Relaxed structures: Ni2CuAl4

Films of Ni2CuAl4 with (010) faces were cut to different thicknesses. Each has the bulk's composition, and bare surfaces. Indices refer to the conventional cell of the ordered crystal (Amm2). The in-plane lattice was held at the bulk's, and all atoms relaxed.

Ni2CuAl4 (Amm2), relaxed in PBEsol:
{"group": "Amm2", "cell": {"a": 2.905, "b": 2.756, "c": 22.832}, "sites": [["Al", "2b", 0.5, 0, 0.0592], ["Al", "2b", 0.5, 0, 0.1859], ["Al", "2b", 0.5, 0, 0.3136], ["Al", "2b", 0.5, 0, 0.9185], ["Cu", "2a", 0, 0, 0.4878], ["Ni", "2a", 0, 0, 0.6218], ["Ni", "2a", 0, 0, 0.7501]]}

The (010) surface of Ni2CuAl4 (Amm2), 4.1 Å film, relaxed in r2SCAN:
21
Lattice="2.956 0 0 0 22.5877 0 0 0 15.7645" pbc="T T F"
Al 1.478 4.36 6.447
Al 1.478 1.524 6.498
Al 1.478 7.501 6.521
Ni 0 14.138 6.503
Ni 0 11.436 6.572
Cu 0 16.969 6.609
Al 1.478 21.136 6.569
Ni 0 0.175 7.882
Ni 0 2.964 7.882
Cu 0 5.842 7.882
Al 1.478 9.994 7.882
Al 1.478 12.783 7.882
Al 1.478 15.437 7.882
Al 1.478 18.66 7.882
Al 1.478 7.501 9.243
Ni 0 11.436 9.192
Cu 0 16.969 9.155
Al 1.478 21.136 9.195
Al 1.478 1.524 9.266
Al 1.478 4.36 9.317
Ni 0 14.138 9.262

The (010) surface of Ni2CuAl4 (Amm2), 4.1 Å film, relaxed in PBEsol:
21
Lattice="2.9061 0 0 0 22.8221 0 0 0 15.7645" pbc="T T F"
Al 1.453 1.519 6.478
Al 1.453 4.423 6.453
Al 1.453 7.636 6.515
Ni 0 14.27 6.481
Ni 0 11.573 6.55
Cu 0 17.126 6.608
Al 1.453 21.327 6.557
Ni 0 0.137 7.882
Ni 0 2.974 7.882
Cu 0 5.957 7.882
Al 1.453 10.122 7.882
Al 1.453 12.92 7.882
Al 1.453 15.574 7.882
Al 1.453 18.832 7.882
Al 1.453 7.636 9.25
Ni 0 11.573 9.214
Cu 0 17.126 9.157
Al 1.453 21.327 9.207
Al 1.453 1.519 9.286
Al 1.453 4.423 9.311
Ni 0 14.27 9.283

The (010) surface of Ni2CuAl4 (Amm2), 5.5 Å film, relaxed in r2SCAN (doubtful: the cells may differ in a second way, such as a distortion that only some of them made, so their differences needn't come from the stated change):
28
Lattice="2.956 0 0 0 22.5877 0 0 0 17.1467" pbc="T T F"
Ni 0 11.683 5.779
Cu 0 16.82 5.791
Ni 0 14.239 5.885
Al 1.478 10.115 6.773
Al 1.478 18.498 6.791
Al 1.478 4.394 7.088
Al 1.478 1.375 7.228
Al 1.478 12.85 7.184
Al 1.478 15.522 7.231
Al 1.478 7.589 7.568
Al 1.478 20.975 7.656
Ni 0 2.935 8.312
Ni 0 0.054 8.537
Cu 0 5.841 8.492
Ni 0 11.348 8.61
Cu 0 17.135 8.655
Ni 0 14.229 8.835
Al 1.478 9.681 9.491
Al 1.478 18.883 9.579
Al 1.478 4.228 9.916
Al 1.478 12.669 9.919
Al 1.478 1.556 9.962
Al 1.478 15.687 10.059
Al 1.478 7.204 10.356
Al 1.478 21.409 10.374
Ni 0 2.945 11.261
Ni 0 0.389 11.368
Cu 0 5.527 11.355

The (010) surface of Ni2CuAl4 (Amm2), 5.5 Å film, relaxed in PBEsol (doubtful: the cells may differ in a second way, such as a distortion that only some of them made, so their differences needn't come from the stated change):
28
Lattice="2.9061 0 0 0 22.8221 0 0 0 17.1467" pbc="T T F"
Ni 0 11.868 5.857
Cu 0 16.933 5.867
Ni 0 14.399 5.995
Al 1.453 10.261 6.818
Al 1.453 18.647 6.836
Al 1.453 4.464 6.942
Al 1.453 1.351 7.089
Al 1.453 13.001 7.317
Al 1.453 15.68 7.379
Al 1.453 7.712 7.534
Al 1.453 21.149 7.617
Ni 0 2.952 8.166
Cu 0 5.924 8.406
Ni 0 0.033 8.462
Ni 0 11.444 8.684
Cu 0 17.335 8.74
Ni 0 14.363 8.98
Al 1.453 9.738 9.53
Al 1.453 19.123 9.612
Al 1.453 1.59 9.83
Al 1.453 4.269 9.767
Al 1.453 12.762 10.057
Al 1.453 15.875 10.204
Al 1.453 7.236 10.311
Al 1.453 21.672 10.329
Ni 0 2.987 11.151
Ni 0 0.457 11.289
Cu 0 5.522 11.28

The (010) surface of Ni2CuAl4 (Amm2), 6.9 Å film, relaxed in r2SCAN:
35
Lattice="2.956 0 0 0 22.5877 0 0 0 18.529" pbc="T T F"
Al 1.478 1.384 6.528
Al 1.478 4.371 6.545
Ni 0 14.19 6.489
Cu 0 17.021 6.516
Al 1.478 7.649 6.598
Ni 0 11.49 6.623
Al 1.478 20.947 6.638
Ni 0 2.854 7.751
Cu 0 5.949 7.849
Al 1.478 12.862 7.835
Al 1.478 15.559 7.754
Al 1.478 18.584 7.835
Ni 0 22.556 7.777
Al 1.478 10.036 7.856
Al 1.478 1.403 9.264
Al 1.478 4.244 9.264
Al 1.478 7.562 9.264
Ni 0 11.457 9.264
Ni 0 14.303 9.264
Cu 0 17.049 9.264
Al 1.478 21.126 9.264
Cu 0 5.949 10.68
Al 1.478 10.036 10.673
Al 1.478 12.862 10.694
Al 1.478 18.584 10.694
Ni 0 2.854 10.778
Al 1.478 15.559 10.775
Ni 0 22.556 10.752
Al 1.478 7.649 11.931
Ni 0 11.49 11.906
Al 1.478 20.947 11.891
Al 1.478 1.384 12.001
Al 1.478 4.371 11.984
Ni 0 14.19 12.04
Cu 0 17.021 12.013

The (010) surface of Ni2CuAl4 (Amm2), 6.9 Å film, relaxed in PBEsol:
35
Lattice="2.9061 0 0 0 22.8221 0 0 0 18.529" pbc="T T F"
Al 1.453 1.383 6.496
Ni 0 14.323 6.463
Cu 0 17.219 6.509
Al 1.453 4.411 6.554
Al 1.453 7.739 6.589
Ni 0 11.63 6.602
Al 1.453 21.155 6.612
Al 1.453 15.716 7.729
Ni 0 2.847 7.761
Al 1.453 10.151 7.838
Al 1.453 13.004 7.836
Al 1.453 18.787 7.839
Ni 0 22.776 7.788
Cu 0 6.025 7.874
Al 1.453 1.404 9.264
Al 1.453 4.274 9.264
Al 1.453 7.693 9.264
Ni 0 11.588 9.264
Ni 0 14.465 9.264
Cu 0 17.209 9.264
Al 1.453 21.315 9.264
Cu 0 6.025 10.655
Al 1.453 10.151 10.691
Al 1.453 13.004 10.693
Al 1.453 18.787 10.69
Ni 0 22.776 10.741
Ni 0 2.847 10.768
Al 1.453 15.716 10.8
Al 1.453 7.739 11.94
Ni 0 11.63 11.927
Al 1.453 21.155 11.917
Al 1.453 1.383 12.033
Al 1.453 4.411 11.975
Cu 0 17.219 12.02
Ni 0 14.323 12.066
